Relaxed structures: Ag2CeYSe4

One point defect at a time was put into Ag2CeYSe4: Ag vacancy; Se vacancy (next to 3 Ag, 1 Ce and 2 Y); Ce vacancy. The perfect cell has 32 atoms. Its lattice was held, and the atoms relaxed.

A neutral Ag vacancy in Ag2CeYSe4 (C2/m), 32-atom cell, spin-polarized, relaxed in PBEsol:
31
Lattice="-1.2861 4.198 7.144 -1.2861 -4.198 7.144 12.5402 0 -0.1427" pbc="T T T"
Y 0.118 -0.002 0.037
Se 4.49 -0.002 0.903
Ag 9.411 -0.002 1.735
Se 1.072 -0.002 2.691
Ce 5.776 -0.002 3.54
Se 3.953 -2.08 4.375
Se 3.953 2.077 4.375
Se 10.072 -0.002 4.461
Ag 8.154 -2.109 5.182
Ag 8.154 2.106 5.182
Se 0.493 -2.145 6.172
Se 0.493 2.142 6.172
Se 6.704 -0.002 6.288
Y 4.844 -2.082 7.041
Y 4.844 2.079 7.041
Y -1.072 -0.002 7.161
Se 9.57 -2.069 7.795
Se 9.57 2.066 7.795
Se 3.231 -0.002 8.055
Ag 1.171 -2.099 8.779
Ag 1.171 2.096 8.779
Ag 8.07 -0.002 8.908
Se 6.206 -2.11 9.621
Se 6.206 2.107 9.621
Se -0.174 -0.002 9.858
Ce 10.5 -2.102 10.549
Ce 10.5 2.099 10.549
Ce 4.47 -0.002 10.678
Se 8.759 -0.002 11.589
Ag 1.408 -0.002 12.547
Se 5.405 -0.002 13.45

A neutral Se vacancy (next to 3 Ag, 1 Ce and 2 Y) in Ag2CeYSe4 (C2/m), 32-atom cell, spin-polarized, relaxed in PBEsol:
31
Lattice="-1.2861 4.198 7.144 -1.2861 -4.198 7.144 12.5402 0 -0.1427" pbc="T T T"
Y 0.133 0 -0.001
Se 4.496 0 0.917
Ag 9.539 0 1.77
Se 1.085 0 2.747
Ce 5.918 0 3.509
Se 4.041 -2.123 4.287
Se 4.041 2.123 4.287
Se 10.004 0 4.503
Ag 2.834 0 5.413
Ag 7.701 -1.416 5.822
Ag 7.701 1.416 5.822
Se 0.598 -2.09 6.162
Se 0.598 2.09 6.162
Y 4.849 -2.199 7.018
Y 4.849 2.199 7.018
Y -1.08 0 7.176
Se 9.636 -2.072 7.785
Se 9.636 2.072 7.785
Se 3.37 0 8.031
Ag 6.879 0 7.997
Ag 1.049 -2.111 8.782
Ag 1.049 2.111 8.782
Se 6.304 -2.13 9.498
Se 6.304 2.13 9.498
Se -0.153 0 9.888
Ce 10.446 -2.083 10.564
Ce 10.446 2.083 10.564
Ce 4.772 0 10.714
Se 8.844 0 11.633
Ag 1.324 0 12.519
Se 5.546 0 13.443

A neutral Ce vacancy in Ag2CeYSe4 (C2/m), 32-atom cell, relaxed in PBEsol:
31
Lattice="-1.2861 4.198 7.144 -1.2861 -4.198 7.144 12.5402 0 -0.1427" pbc="T T T"
Se 4.649 -0.477 0.933
Ag 8.601 -0.468 1.759
Se 1.025 0.74 2.636
Ce -0.641 -1.35 3.557
Se 10.211 0.728 4.329
Se 3.97 1.616 4.445
Se 3.929 -2.617 4.463
Ag 7.951 -2.476 5.179
Ag 7.895 1.607 5.195
Ag 2.66 -0.467 5.283
Se 6.583 -0.475 6.075
Se 0.362 -1.344 6.198
Se 0.361 2.841 6.193
Y 11.23 0.744 6.979
Y -1.281 -3.452 7.134
Y 4.962 -2.569 7.081
Y 4.99 1.629 7.082
Se 9.581 -1.358 7.917
Se 9.591 2.852 7.921
Se 3.215 -0.452 7.997
Ag 7.16 -0.508 8.652
Ag 2.072 -2.591 8.973
Ag 2.011 1.727 8.995
Se 5.983 -2.579 9.715
Se -0.28 0.738 9.748
Se 6.02 1.585 9.701
Ce 10.597 -1.339 10.556
Ce 4.334 -0.482 10.654
Se 8.948 0.749 11.507
Ag 1.503 -0.513 12.646
Se 5.45 -0.452 13.313
